Relaxed structures: GaAl3PSb3

One point defect at a time was put into GaAl3PSb3: Al vacancy (site 2 of 3); P-on-Al antisite (site 2 of 3); Ga vacancy. The perfect cell has 32 atoms. Its lattice was held, and the atoms relaxed.

A neutral Al vacancy (site 2 of 3) in GaAl3PSb3 (R3m), 32-atom cell, relaxed in r2SCAN:
{"group": "R3m", "cell": {"a": 8.5, "c": 41.635}, "sites": [["Al", "3a", 0, 0, 0.2554], ["Al", "3a", 0, 0, 0.7484], ["Al", "9b", 0.0128, 0.5064, 0.2549], ["Al", "9b", 0.1669, 0.3338, 0.8357], ["Al", "9b", 0.1671, 0.3342, 0.0825], ["Ga", "3a", 0, 0, 0.9948], ["Ga", "9b", 0.1671, 0.3342, 0.3285], ["P", "3a", 0, 0, 0.3123], ["P", "9b", 0.0018, 0.5009, 0.312], ["Sb", "3a", 0, 0, 0.0591], ["Sb", "3a", 0, 0, 0.5593], ["Sb", "3a", 0, 0, 0.8125], ["Sb", "9b", 0.0004, 0.5002, 0.059], ["Sb", "9b", 0.0024, 0.5012, 0.5662], ["Sb", "9b", 0.1736, 0.3473, 0.1466]]}

A neutral Al vacancy (site 2 of 3) in GaAl3PSb3 (R3m), 32-atom cell, relaxed in PBEsol:
{"group": "R3m", "cell": {"a": 8.468, "c": 41.539}, "sites": [["Al", "3a", 0, 0, 0.2487], ["Al", "3a", 0, 0, 0.7552], ["Al", "9b", 0.0127, 0.5064, 0.7546], ["Al", "9b", 0.1679, 0.3359, 0.5841], ["Al", "9b", 0.1708, 0.3416, 0.3339], ["Ga", "3a", 0, 0, 0.4952], ["Ga", "9b", 0.1668, 0.3336, 0.8283], ["P", "3a", 0, 0, 0.8123], ["P", "9b", 0.0017, 0.5008, 0.812], ["Sb", "3a", 0, 0, 0.0575], ["Sb", "3a", 0, 0, 0.3128], ["Sb", "3a", 0, 0, 0.5604], ["Sb", "9b", 0.0017, 0.5008, 0.559], ["Sb", "9b", 0.0025, 0.5013, 0.0651], ["Sb", "9b", 0.1873, 0.3746, 0.6484]]}

A neutral P-on-Al antisite (site 2 of 3) in GaAl3PSb3 (R3m), 32-atom cell, relaxed in r2SCAN:
{"group": "R3m", "cell": {"a": 8.5, "c": 41.635}, "sites": [["Al", "3a", 0, 0, 0.2557], ["Al", "3a", 0, 0, 0.7478], ["Al", "9b", 0.0033, 0.5017, 0.5025], ["Al", "9b", 0.167, 0.334, 0.5891], ["Al", "9b", 0.1671, 0.3342, 0.0811], ["Ga", "3a", 0, 0, 0.9952], ["Ga", "9b", 0.1671, 0.3342, 0.328], ["P", "3a", 0, 0, 0.3124], ["P", "3a", 0, 0, 0.5017], ["P", "9b", 0.0003, 0.5002, 0.3125], ["Sb", "3a", 0, 0, 0.0591], ["Sb", "3a", 0, 0, 0.5669], ["Sb", "3a", 0, 0, 0.8119], ["Sb", "9b", 0.0001, 0.5, 0.5661], ["Sb", "9b", 0.0054, 0.5027, 0.8119], ["Sb", "9b", 0.1667, 0.3335, 0.392]]}

A neutral P-on-Al antisite (site 2 of 3) in GaAl3PSb3 (R3m), 32-atom cell, relaxed in PBEsol:
{"group": "R3m", "cell": {"a": 8.468, "c": 41.539}, "sites": [["Al", "3a", 0, 0, 0.2477], ["Al", "3a", 0, 0, 0.7559], ["Al", "9b", 0.0039, 0.502, 0.0027], ["Al", "9b", 0.1668, 0.3336, 0.0892], ["Al", "9b", 0.1673, 0.3347, 0.5812], ["Ga", "3a", 0, 0, 0.495], ["Ga", "9b", 0.167, 0.3341, 0.8277], ["P", "3a", 0, 0, 0.0017], ["P", "3a", 0, 0, 0.8127], ["P", "9b", 0.0008, 0.5004, 0.8127], ["Sb", "3a", 0, 0, 0.0662], ["Sb", "3a", 0, 0, 0.3118], ["Sb", "3a", 0, 0, 0.559], ["Sb", "9b", 0, 0.5, 0.0662], ["Sb", "9b", 0.0048, 0.5024, 0.312], ["Sb", "9b", 0.1667, 0.3335, 0.8917]]}

A neutral Ga vacancy in GaAl3PSb3 (R3m), 32-atom cell, relaxed in r2SCAN:
{"group": "R3m", "cell": {"a": 8.5, "c": 41.635}, "sites": [["Al", "3a", 0, 0, 0.2579], ["Al", "3a", 0, 0, 0.4998], ["Al", "3a", 0, 0, 0.7487], ["Al", "9b", 0.0011, 0.5005, 0.2581], ["Al", "9b", 0.0146, 0.5073, 0.746], ["Al", "9b", 0.1671, 0.3342, 0.836], ["Ga", "9b", 0.1721, 0.3442, 0.3286], ["P", "3a", 0, 0, 0.3142], ["P", "9b", 0.0172, 0.5086, 0.314], ["Sb", "3a", 0, 0, 0.0482], ["Sb", "3a", 0, 0, 0.5644], ["Sb", "3a", 0, 0, 0.813], ["Sb", "9b", 0.0009, 0.5004, 0.0593], ["Sb", "9b", 0.0049, 0.5025, 0.811], ["Sb", "9b", 0.1671, 0.3341, 0.9001]]}

A neutral Ga vacancy in GaAl3PSb3 (R3m), 32-atom cell, relaxed in PBEsol:
{"group": "R3m", "cell": {"a": 8.468, "c": 41.539}, "sites": [["Al", "3a", 0, 0, 0.2586], ["Al", "3a", 0, 0, 0.4996], ["Al", "3a", 0, 0, 0.7487], ["Al", "9b", 0.0011, 0.5005, 0.2591], ["Al", "9b", 0.0234, 0.5117, 0.7451], ["Al", "9b", 0.1675, 0.3349, 0.8363], ["Ga", "9b", 0.173, 0.346, 0.3285], ["P", "3a", 0, 0, 0.315], ["P", "9b", 0.0088, 0.5044, 0.3154], ["Sb", "3a", 0, 0, 0.0421], ["Sb", "3a", 0, 0, 0.5647], ["Sb", "3a", 0, 0, 0.8131], ["Sb", "9b", 0.0021, 0.5011, 0.0593], ["Sb", "9b", 0.0062, 0.5031, 0.8103], ["Sb", "9b", 0.1669, 0.3338, 0.9004]]}
